Relaxed structures: Sc6Cu2O

In Sc6Cu2O, one Cu atom in 8 was replaced by Li, Fe or Co. All runs used one cell of 36 atoms, in which the atoms and the lattice relaxed.

Sc6Cu2O (P21/c), relaxed in r2SCAN+rVV10:
{"group": "P2_1/c", "cell": {"a": 6.011, "b": 6.191, "c": 10.538, "beta": 124.22}, "sites": [["Cu", "4e", 0.2742, 0.0409, 0.7519], ["O", "2a", 0, 0, 0], ["Sc", "4e", 0.139, 0.0168, 0.2464], ["Sc", "4e", 0.2706, 0.7202, 0.0549], ["Sc", "4e", 0.3356, 0.2183, 0.0545]]}

Sc6Cu2O (P21/c), relaxed in PBE0:
{"group": "P2_1/c", "cell": {"a": 6.07, "b": 6.204, "c": 10.592, "beta": 124.53}, "sites": [["Cu", "4e", 0.2695, 0.0254, 0.7513], ["O", "2a", 0, 0, 0], ["Sc", "4e", 0.1389, 0.0105, 0.2463], ["Sc", "4e", 0.2839, 0.7315, 0.0558], ["Sc", "4e", 0.3244, 0.2304, 0.0556]]}

Sc6Cu2O (P21/c), relaxed in HSE06:
{"group": "P2_1/c", "cell": {"a": 6.071, "b": 6.211, "c": 10.606, "beta": 124.53}, "sites": [["Cu", "4e", 0.27, 0.0292, 0.7511], ["O", "2a", 0, 0, 0], ["Sc", "4e", 0.1391, 0.0119, 0.2462], ["Sc", "4e", 0.2806, 0.7288, 0.0555], ["Sc", "4e", 0.327, 0.2274, 0.0554]]}

Li substituting for Cu in Sc6Cu2O (P21/c), 1 in 8, relaxed in r2SCAN:
36
Lattice="6.05 6.2191 0.0057 6.0587 -6.2276 -0.0014 -0.0697 -0.0049 -8.7471" pbc="T T T"
O 5.982 -0.008 -8.743
Sc 7.355 -4.544 -8.307
Sc 1.622 -1.388 -8.263
Sc 7.71 -1.347 -8.289
Sc 7.304 1.725 -8.274
Li 6.068 -2.983 -6.554
Sc 11.407 -0.102 -6.594
Sc 5.334 -0.029 -6.596
Cu 2.831 0.239 -6.568
Cu 8.894 0.231 -6.564
Sc 3.582 -3.244 -6.53
Sc 3.619 3.005 -6.523
Cu 6.129 3.326 -6.543
Sc 1.66 -1.402 -4.863
Sc 7.398 -4.529 -4.807
Sc 7.752 -1.372 -4.828
Sc 7.349 1.729 -4.839
O 2.999 3.112 -4.358
O 9.029 3.107 -4.361
Sc 4.662 -1.727 -3.887
Sc 4.322 1.396 -3.871
Sc 10.375 1.382 -3.889
Sc 4.684 4.479 -3.885
Cu 5.907 -3.349 -2.207
Sc 8.415 -3.006 -2.211
Cu 9.197 -0.251 -2.166
Cu 3.13 -0.231 -2.172
Sc 0.63 0.073 -2.157
Sc 6.69 0.1 -2.152
Cu 5.915 2.875 -2.193
Sc 8.411 3.205 -2.216
Sc 4.722 -1.715 -0.5
Sc 4.374 1.38 -0.495
Sc 10.435 1.372 -0.476
Sc 4.739 4.491 -0.48
O 6.06 6.203 -0.003

Li substituting for Cu in Sc6Cu2O (P21/c), 1 in 8, relaxed in PBEsol:
36
Lattice="5.9988 6.1743 0.0059 6.0069 -6.1821 -0.0016 -0.0691 -0.0052 -8.6456" pbc="T T T"
O 5.931 -0.013 -8.64
Sc 7.275 -4.496 -8.228
Sc 1.625 -1.358 -8.179
Sc 7.66 -1.32 -8.202
Sc 7.221 1.726 -8.192
Sc 3.529 -3.221 -6.462
Li 6.018 -2.949 -6.478
Sc 11.325 -0.102 -6.509
Sc 5.303 -0.033 -6.51
Cu 2.806 0.263 -6.492
Cu 8.818 0.256 -6.488
Sc 3.581 2.973 -6.454
Cu 6.082 3.33 -6.469
Sc 1.666 -1.375 -4.794
Sc 7.707 -1.348 -4.764
Sc 7.268 1.737 -4.768
Sc 7.321 -4.477 -4.735
O 2.975 3.09 -4.31
O 8.954 3.084 -4.31
Sc 4.64 -1.733 -3.852
Sc 10.267 1.358 -3.856
Sc 4.662 4.428 -3.854
Sc 4.265 1.371 -3.836
Cu 5.855 -3.353 -2.181
Sc 8.357 -2.974 -2.179
Cu 5.862 2.829 -2.166
Sc 8.351 3.19 -2.183
Cu 3.102 -0.256 -2.15
Cu 9.123 -0.273 -2.143
Sc 0.612 0.078 -2.138
Sc 6.623 0.103 -2.133
Sc 4.698 -1.715 -0.485
Sc 10.328 1.344 -0.46
Sc 4.319 1.35 -0.479
Sc 4.716 4.444 -0.459
O 6.006 6.161 0

Li substituting for Cu in Sc6Cu2O (P21/c), 1 in 8, relaxed in r2SCAN+rVV10:
36
Lattice="6.0333 6.1988 0.0062 6.0435 -6.2087 -0.001 -0.0701 -0.0049 -8.7166" pbc="T T T"
O 5.966 -0.009 -8.712
Sc 7.339 -4.532 -8.279
Sc 7.686 -1.349 -8.262
Sc 1.615 -1.388 -8.237
Sc 7.288 1.716 -8.247
Sc 11.38 -0.103 -6.568
Sc 5.323 -0.028 -6.571
Sc 3.571 -3.226 -6.508
Li 6.051 -2.979 -6.53
Cu 2.826 0.231 -6.545
Cu 8.874 0.223 -6.542
Sc 3.605 2.999 -6.501
Cu 6.109 3.308 -6.519
Sc 7.381 -4.519 -4.788
Sc 1.651 -1.4 -4.842
Sc 7.727 -1.371 -4.808
Sc 7.332 1.719 -4.82
O 2.99 3.102 -4.343
O 9.005 3.096 -4.345
Sc 4.648 -1.718 -3.875
Sc 4.314 1.393 -3.861
Sc 10.351 1.378 -3.878
Sc 4.668 4.469 -3.873
Cu 5.895 -3.333 -2.2
Sc 8.398 -3.002 -2.201
Cu 3.119 -0.224 -2.165
Cu 9.17 -0.246 -2.158
Sc 0.625 0.07 -2.15
Cu 5.9 2.872 -2.185
Sc 8.391 3.19 -2.206
Sc 6.669 0.097 -2.145
Sc 4.706 -1.707 -0.496
Sc 4.364 1.379 -0.49
Sc 10.409 1.37 -0.471
Sc 4.721 4.478 -0.475
O 6.042 6.183 -0.002

Li substituting for Cu in Sc6Cu2O (P21/c), 1 in 8, relaxed in PBE0:
36
Lattice="6.0911 6.2132 -0.0039 6.0946 -6.2164 -0.007 -0.0591 -0.0022 -8.7229" pbc="T T T"
Sc 7.49 -4.607 -8.272
Sc 7.676 -1.435 -8.261
Sc 7.455 1.646 -8.252
Sc 1.552 -1.472 -8.237
Sc 11.485 -0.071 -6.588
Sc 5.383 0.006 -6.583
Cu 2.886 0.117 -6.552
Cu 8.984 0.12 -6.558
Sc 3.635 -3.172 -6.514
Li 6.101 -3.04 -6.544
Sc 3.649 3.054 -6.51
Cu 6.152 3.211 -6.541
Sc 1.584 -1.48 -4.851
Sc 7.53 -4.597 -4.823
Sc 7.712 -1.451 -4.833
Sc 7.493 1.647 -4.847
O 9.096 3.105 -4.362
O 3.025 3.106 -4.35
Sc 4.616 -1.636 -3.881
Sc 4.447 1.478 -3.866
Sc 10.535 1.463 -3.888
Sc 4.631 4.563 -3.871
Cu 5.967 -3.224 -2.203
Sc 8.471 -3.054 -2.214
Cu 3.13 -0.108 -2.176
Cu 9.23 -0.131 -2.18
Sc 6.73 0.053 -2.154
Cu 5.982 2.99 -2.194
Sc 8.475 3.155 -2.22
Sc 0.633 0.03 -2.15
Sc 4.665 -1.631 -0.497
Sc 4.488 1.467 -0.502
Sc 10.581 1.456 -0.494
Sc 4.676 4.57 -0.495
O 6.094 0.006 -0.007
O 6.099 6.198 -0.012

Li substituting for Cu in Sc6Cu2O (P21/c), 1 in 8, relaxed in HSE06:
36
Lattice="6.0909 6.2205 -0.0046 6.0961 -6.2255 -0.0079 -0.058 -0.0023 -8.7328" pbc="T T T"
Sc 7.472 -4.596 -8.286
Sc 7.698 -1.417 -8.272
Sc 7.435 1.666 -8.266
Sc 1.574 -1.453 -8.249
Li 6.106 -3.028 -6.554
Sc 11.49 -0.078 -6.598
Sc 5.386 -0.003 -6.592
Cu 2.883 0.146 -6.558
Cu 8.983 0.147 -6.564
Cu 6.156 3.241 -6.55
Sc 3.632 -3.19 -6.521
Sc 3.648 3.047 -6.518
Sc 1.607 -1.462 -4.855
Sc 7.473 1.669 -4.85
Sc 7.512 -4.583 -4.826
Sc 7.736 -1.435 -4.838
O 3.025 3.11 -4.355
O 9.095 3.108 -4.368
Sc 4.636 -1.661 -3.888
Sc 10.514 1.446 -3.896
Sc 4.424 1.46 -3.872
Sc 4.651 4.548 -3.878
Cu 5.966 -3.257 -2.205
Sc 8.475 -3.046 -2.218
Cu 9.236 -0.159 -2.184
Cu 3.134 -0.138 -2.18
Sc 0.633 0.04 -2.153
Sc 6.73 0.063 -2.157
Cu 5.979 2.966 -2.195
Sc 8.477 3.169 -2.225
Sc 4.687 -1.652 -0.497
Sc 4.469 1.448 -0.502
Sc 10.565 1.437 -0.494
Sc 4.698 4.557 -0.493
O 6.094 0.004 -0.008
O 6.099 6.205 -0.013

Fe substituting for Cu in Sc6Cu2O (P21/c), 1 in 8, relaxed in r2SCAN:
36
Lattice="6.0392 6.2494 -0.0039 5.9922 -6.2038 0.0046 -0.0666 0.0057 -8.7073" pbc="T T T"
Sc 7.145 -4.382 -8.177
Sc 1.666 -1.31 -8.227
Sc 7.642 -1.307 -8.194
Sc 7.228 1.804 -8.23
Sc 5.34 -0.165 -6.559
Sc 11.356 -0.068 -6.558
Sc 3.636 -3.252 -6.496
Fe 6.08 -2.709 -6.52
Cu 2.811 0.336 -6.544
Cu 8.869 0.311 -6.536
Sc 3.596 3.037 -6.504
Cu 6.108 3.436 -6.517
Sc 7.181 -4.341 -4.876
Sc 7.675 -1.337 -4.87
Sc 1.71 -1.32 -4.83
Sc 7.281 1.821 -4.825
O 8.998 3.144 -4.35
O 8.977 -3.073 -4.348
Sc 4.745 -1.811 -3.952
Sc 4.232 1.351 -3.9
Sc 10.254 1.377 -3.865
Sc 4.694 4.465 -3.886
Cu 5.837 -3.404 -2.185
Sc 8.349 -2.972 -2.204
Cu 3.166 -0.298 -2.16
Cu 9.13 -0.257 -2.159
Sc 6.624 0.148 -2.152
Cu 5.877 2.84 -2.199
Sc 8.401 3.292 -2.205
Sc 0.65 0.12 -2.147
Sc 4.284 1.341 -0.454
Sc 10.312 1.357 -0.482
Sc 4.763 4.481 -0.477
Sc 4.801 -1.783 -0.402
O 6.017 0.054 -0.012
O 6.038 6.24 -0.012

Fe substituting for Cu in Sc6Cu2O (P21/c), 1 in 8, relaxed in PBEsol:
36
Lattice="5.9885 6.1828 -0.0083 5.9519 -6.1473 0.0024 -0.0614 0.0073 -8.6086" pbc="T T T"
Sc 1.67 -1.263 -8.152
Sc 7.085 -4.318 -8.095
Sc 7.612 -1.285 -8.131
Sc 7.157 1.795 -8.147
Fe 6.04 -2.702 -6.453
Sc 5.334 -0.209 -6.484
Sc 11.274 -0.068 -6.484
Cu 2.818 0.337 -6.464
Cu 8.792 0.336 -6.465
Cu 6.063 3.434 -6.451
Sc 3.588 -3.176 -6.428
Sc 3.561 3.012 -6.439
Sc 7.124 -4.281 -4.813
Sc 7.644 -1.316 -4.797
Sc 7.211 1.813 -4.773
Sc 1.71 -1.281 -4.748
O 2.966 3.098 -4.309
O 8.922 3.112 -4.306
Sc 4.723 -1.817 -3.91
Sc 4.189 1.312 -3.892
Sc 4.679 4.4 -3.85
Sc 10.155 1.344 -3.849
Cu 5.801 -3.388 -2.16
Sc 8.31 -2.97 -2.179
Cu 5.825 2.777 -2.174
Sc 8.341 3.248 -2.177
Cu 3.14 -0.313 -2.146
Cu 9.066 -0.29 -2.144
Sc 0.63 0.14 -2.125
Sc 6.566 0.139 -2.139
Sc 10.211 1.322 -0.463
Sc 4.745 4.417 -0.466
Sc 4.779 -1.786 -0.395
Sc 4.232 1.297 -0.429
O 5.976 0.038 -0.016
O 11.934 0.038 -0.009

Fe substituting for Cu in Sc6Cu2O (P21/c), 1 in 8, relaxed in r2SCAN+rVV10:
36
Lattice="6.0233 6.2268 -0.004 5.9774 -6.1821 0.0044 -0.0663 0.0056 -8.6766" pbc="T T T"
Sc 7.129 -4.368 -8.151
Sc 1.662 -1.307 -8.2
Sc 7.623 -1.306 -8.168
Sc 7.213 1.795 -8.204
Sc 3.624 -3.237 -6.475
Fe 6.059 -2.706 -6.495
Sc 5.331 -0.16 -6.535
Sc 11.328 -0.064 -6.534
Cu 2.81 0.33 -6.52
Cu 8.846 0.306 -6.514
Sc 3.585 3.028 -6.482
Cu 6.09 3.418 -6.495
Sc 7.164 -4.33 -4.856
Sc 7.654 -1.334 -4.85
Sc 1.703 -1.315 -4.811
Sc 7.264 1.811 -4.806
O 8.954 -3.063 -4.333
O 8.975 3.133 -4.336
Sc 4.732 -1.803 -3.941
Sc 4.223 1.346 -3.891
Sc 10.229 1.373 -3.853
Sc 4.682 4.451 -3.875
Cu 5.828 -3.386 -2.178
Sc 8.334 -2.966 -2.194
Cu 3.156 -0.292 -2.152
Cu 9.102 -0.252 -2.151
Cu 5.862 2.832 -2.192
Sc 8.379 3.28 -2.196
Sc 0.647 0.119 -2.141
Sc 6.603 0.144 -2.147
Sc 10.285 1.354 -0.48
Sc 4.749 4.465 -0.473
Sc 4.786 -1.776 -0.399
Sc 4.273 1.338 -0.448
O 6.002 0.051 -0.013
O 6.022 6.22 -0.012

Fe substituting for Cu in Sc6Cu2O (P21/c), 1 in 8, relaxed in HSE06:
36
Lattice="6.0717 6.2974 -0.0043 5.9453 -6.175 0.0058 -0.0671 0.0063 -8.7648" pbc="T T T"
Sc 1.644 -1.334 -8.284
Sc 7.261 1.834 -8.333
Sc 7.096 -4.342 -8.222
Sc 7.583 -1.301 -8.223
Sc 5.339 0.006 -6.605
Sc 11.347 -0.015 -6.605
Cu 2.788 0.345 -6.581
Cu 8.849 0.314 -6.583
Cu 6.14 3.436 -6.562
Sc 3.631 -3.375 -6.539
Fe 6 -2.596 -6.545
Sc 3.636 3.034 -6.542
Sc 7.141 -4.311 -4.91
Sc 1.684 -1.347 -4.86
Sc 7.613 -1.321 -4.927
Sc 7.308 1.849 -4.815
O 8.936 -3.018 -4.38
O 9.013 3.192 -4.381
Sc 4.716 -1.765 -4.002
Sc 4.251 1.407 -3.887
Sc 10.292 1.46 -3.863
Sc 4.69 4.521 -3.914
Cu 5.81 -3.336 -2.192
Sc 8.304 -2.908 -2.222
Cu 3.177 -0.263 -2.172
Cu 9.114 -0.146 -2.173
Sc 0.663 0.103 -2.155
Sc 6.613 0.144 -2.166
Cu 5.902 2.917 -2.213
Sc 8.422 3.361 -2.223
Sc 4.303 1.41 -0.494
Sc 10.342 1.452 -0.51
Sc 4.761 4.54 -0.479
Sc 4.77 -1.724 -0.386
O 6.012 0.105 -0.021
O 6.083 6.282 -0.009

Co substituting for Cu in Sc6Cu2O (P21/c), 1 in 8, relaxed in r2SCAN:
36
Lattice="6.0361 6.2276 0.0025 6.0055 -6.1982 0.0112 -0.0762 0.0058 -8.7158" pbc="T T T"
Sc 7.155 -4.386 -8.165
Sc 1.64 -1.317 -8.24
Sc 7.624 -1.341 -8.201
Sc 7.238 1.77 -8.22
Sc 5.336 -0.191 -6.56
Sc 11.346 -0.093 -6.553
Cu 2.819 0.305 -6.557
Sc 3.66 -3.204 -6.506
Cu 8.862 0.292 -6.547
Sc 3.585 3.029 -6.505
Cu 6.097 3.405 -6.521
Co 6.117 -2.728 -6.448
Sc 7.212 -4.361 -4.861
Sc 7.675 -1.356 -4.86
Sc 1.698 -1.324 -4.835
Sc 7.296 1.794 -4.838
O 2.986 3.116 -4.352
O 8.999 3.13 -4.352
Sc 4.724 -1.797 -3.921
Sc 4.252 1.349 -3.905
Sc 10.269 1.376 -3.867
Sc 4.684 4.457 -3.877
Cu 5.86 -3.379 -2.17
Sc 8.367 -2.997 -2.194
Cu 3.148 -0.272 -2.165
Cu 9.14 -0.253 -2.155
Cu 5.869 2.834 -2.195
Sc 8.382 3.253 -2.205
Sc 0.639 0.127 -2.146
Sc 6.636 0.134 -2.148
Sc 4.749 -1.748 -0.461
Sc 10.326 1.358 -0.478
Sc 4.745 4.475 -0.479
Sc 4.298 1.345 -0.444
O 6.021 0.025 0
O 12.035 0.03 0.011

Co substituting for Cu in Sc6Cu2O (P21/c), 1 in 8, relaxed in PBEsol:
36
Lattice="5.986 6.1808 -0.0026 5.9557 -6.1516 0.0049 -0.0674 0.0051 -8.6102" pbc="T T T"
Sc 1.653 -1.282 -8.151
Sc 7.086 -4.337 -8.091
Sc 7.594 -1.307 -8.124
Sc 7.164 1.776 -8.138
Sc 5.321 -0.202 -6.481
Sc 11.266 -0.094 -6.479
Cu 2.809 0.321 -6.466
Cu 8.789 0.317 -6.462
Sc 3.615 -3.172 -6.432
Co 6.071 -2.694 -6.426
Sc 3.549 3.009 -6.438
Cu 6.052 3.408 -6.449
Sc 7.14 -4.307 -4.805
Sc 1.698 -1.3 -4.757
Sc 7.633 -1.333 -4.79
Sc 7.225 1.795 -4.777
O 2.96 3.094 -4.305
O 8.927 3.109 -4.305
Sc 4.695 -1.795 -3.876
Sc 4.204 1.326 -3.885
Sc 10.168 1.352 -3.843
Sc 4.665 4.407 -3.844
Cu 5.811 -3.379 -2.153
Sc 8.312 -2.978 -2.17
Cu 5.821 2.784 -2.171
Sc 8.327 3.232 -2.174
Cu 3.127 -0.294 -2.147
Cu 9.067 -0.281 -2.143
Sc 0.622 0.134 -2.126
Sc 6.569 0.137 -2.133
Sc 10.22 1.326 -0.465
Sc 4.734 4.42 -0.464
Sc 4.744 -1.763 -0.43
Sc 4.244 1.309 -0.43
O 5.975 0.026 -0.006
O 11.935 0.032 0.001

Co substituting for Cu in Sc6Cu2O (P21/c), 1 in 8, relaxed in r2SCAN+rVV10:
36
Lattice="6.019 6.205 0.0026 5.9889 -6.1761 0.0116 -0.0764 0.0061 -8.6884" pbc="T T T"
Sc 1.635 -1.314 -8.216
Sc 7.603 -1.338 -8.18
Sc 7.22 1.763 -8.198
Sc 7.137 -4.373 -8.142
Sc 3.645 -3.19 -6.487
Sc 5.325 -0.184 -6.537
Sc 11.316 -0.088 -6.53
Cu 2.815 0.3 -6.537
Cu 8.837 0.287 -6.527
Sc 3.573 3.021 -6.486
Cu 6.078 3.389 -6.501
Co 6.095 -2.724 -6.423
Sc 7.193 -4.35 -4.841
Sc 7.654 -1.35 -4.839
Sc 1.692 -1.319 -4.817
Sc 7.274 1.786 -4.821
O 2.977 3.104 -4.338
O 8.972 3.12 -4.339
Sc 4.712 -1.79 -3.913
Sc 4.24 1.344 -3.896
Sc 10.241 1.371 -3.858
Sc 4.672 4.443 -3.867
Cu 5.846 -3.363 -2.162
Sc 8.347 -2.99 -2.185
Cu 3.138 -0.267 -2.157
Cu 5.853 2.828 -2.188
Sc 8.36 3.24 -2.197
Cu 9.112 -0.25 -2.148
Sc 0.635 0.122 -2.141
Sc 6.615 0.132 -2.143
Sc 4.733 -1.739 -0.458
Sc 10.296 1.354 -0.475
Sc 4.731 4.46 -0.474
Sc 4.287 1.343 -0.439
O 6.005 0.025 0.001
O 12.002 0.03 0.012

Co substituting for Cu in Sc6Cu2O (P21/c), 1 in 8, relaxed in HSE06:
36
Lattice="6.0533 6.2237 0.0003 6.0241 -6.1958 0.0091 -0.0732 0.006 -8.7478" pbc="T T T"
Sc 1.618 -1.352 -8.269
Sc 7.297 1.736 -8.256
Sc 7.203 -4.409 -8.181
Sc 7.605 -1.383 -8.234
Sc 5.349 -0.187 -6.586
Sc 11.386 -0.085 -6.58
Cu 8.905 0.231 -6.572
Cu 2.834 0.267 -6.577
Cu 6.106 3.347 -6.552
Sc 3.708 -3.186 -6.534
Co 6.163 -2.738 -6.471
Sc 3.591 3.061 -6.529
Sc 7.259 -4.391 -4.888
Sc 1.678 -1.36 -4.861
Sc 7.652 -1.4 -4.88
Sc 7.356 1.757 -4.862
O 2.998 3.113 -4.366
O 9.032 3.122 -4.373
Sc 4.699 -1.757 -3.924
Sc 4.299 1.38 -3.927
Sc 10.341 1.409 -3.879
Sc 4.664 4.49 -3.889
Cu 5.892 -3.328 -2.176
Sc 8.396 -3.024 -2.203
Cu 3.151 -0.226 -2.18
Cu 9.158 -0.204 -2.172
Sc 0.645 0.104 -2.155
Sc 6.657 0.116 -2.157
Cu 5.887 2.876 -2.198
Sc 8.396 3.225 -2.218
Sc 4.72 -1.708 -0.481
Sc 10.39 1.391 -0.495
Sc 4.72 4.508 -0.484
Sc 4.342 1.382 -0.441
O 6.037 0.024 -0.003
O 12.069 0.026 0.008
